Relaxed structures: TeO2

In TeO2, a fraction x of the Te atoms was replaced by Se. Every composition used one cell of 12 atoms with 4 of these sites, and the atoms and the lattice relaxed.

TeO2 (P41212), relaxed in AM05 (VASP):
{"group": "P4_12_12", "cell": {"a": 4.877, "c": 7.504}, "sites": [["O", "8b", 0.1443, 0.252, 0.192], ["Te", "4a", 0.0248, 0.0248, 0]]}

Te3SeO8 (C2), relaxed in PBEsol (GPAW) (doubtful):
{"group": "C2", "cell": {"a": 6.734, "b": 6.895, "c": 7.355, "beta": 90.42}, "sites": [["O", "4c", 0.0446, 0.1912, 0.8158], ["O", "4c", 0.0636, 0.7986, 0.6923], ["O", "4c", 0.1959, 0.5505, 0.952], ["O", "4c", 0.1987, 0.4383, 0.5658], ["Se", "2a", 0, 0.046, 0], ["Te", "2b", 0, 0.9737, 0.5], ["Te", "4c", 0.0202, 0.5116, 0.7538]]}

Te3SeO8 (C2), relaxed in r2SCAN (VASP):
{"group": "C2", "cell": {"a": 6.759, "b": 6.903, "c": 7.552, "beta": 90.83}, "sites": [["O", "4c", 0.0455, 0.1939, 0.8226], ["O", "4c", 0.074, 0.7962, 0.684], ["O", "4c", 0.1976, 0.5555, 0.9483], ["O", "4c", 0.204, 0.4316, 0.5764], ["Se", "2a", 0, 0.0515, 0], ["Te", "2b", 0, 0.9688, 0.5], ["Te", "4c", 0.0279, 0.5127, 0.7541]]}

TeSeO4 (C2221), unstable to distortion according to a learned potential, relaxed in PBEsol (GPAW):
{"group": "C222_1", "cell": {"a": 6.64, "b": 6.956, "c": 7.271}, "sites": [["O", "8c", 0.0528, 0.1977, 0.5644], ["O", "8c", 0.1977, 0.4426, 0.3049], ["Se", "4b", 0, 0.053, 0.75], ["Te", "4a", 0.0183, 0.5, 0.5]]}

TeSeO4 (C2221), unstable to distortion according to a learned potential, relaxed in AM05 (VASP):
{"group": "C222_1", "cell": {"a": 6.723, "b": 7.083, "c": 7.332}, "sites": [["O", "8c", 0.0519, 0.2008, 0.5665], ["O", "8c", 0.2, 0.4429, 0.3051], ["Se", "4b", 0, 0.0594, 0.75], ["Te", "4a", 0.0237, 0.5, 0.5]]}

TeSeO4 (C2221), unstable to distortion according to a learned potential, relaxed in r2SCAN (VASP):
{"group": "C222_1", "cell": {"a": 6.658, "b": 6.952, "c": 7.451}, "sites": [["O", "8c", 0.0575, 0.1993, 0.5717], ["O", "8c", 0.2003, 0.4375, 0.3113], ["Se", "4b", 0, 0.0564, 0.75], ["Te", "4a", 0.0249, 0.5, 0.5]]}

TeSe3O8 (C2), relaxed in PBEsol (GPAW):
{"group": "C2", "cell": {"a": 6.985, "b": 6.826, "c": 7.059, "beta": 91.79}, "sites": [["O", "4c", 0.0362, 0.6832, 0.8083], ["O", "4c", 0.0718, 0.2944, 0.6955], ["O", "4c", 0.1968, 0.0439, 0.9495], ["O", "4c", 0.2043, 0.9453, 0.5702], ["Se", "2a", 0, 0.5406, 0], ["Se", "4c", 0.0583, 0.0234, 0.7494], ["Te", "2b", 0, 0.4791, 0.5]]}

TeSe3O8 (C2), relaxed in r2SCAN (VASP):
{"group": "C2", "cell": {"a": 6.988, "b": 6.828, "c": 7.194, "beta": 92.23}, "sites": [["O", "4c", 0.0359, 0.6813, 0.8136], ["O", "4c", 0.0815, 0.2931, 0.6877], ["O", "4c", 0.195, 0.0482, 0.9454], ["O", "4c", 0.2086, 0.9406, 0.5802], ["Se", "2a", 0, 0.5419, 0], ["Se", "4c", 0.0618, 0.0272, 0.7481], ["Te", "2b", 0, 0.4772, 0.5]]}

SeO2 (P41212), unstable to distortion according to a learned potential, relaxed in r2SCAN (VASP):
{"group": "P4_12_12", "cell": {"a": 4.917, "c": 7.137}, "sites": [["O", "8b", 0.145, 0.2538, 0.1846], ["Se", "4a", 0.0597, 0.0597, 0]]}
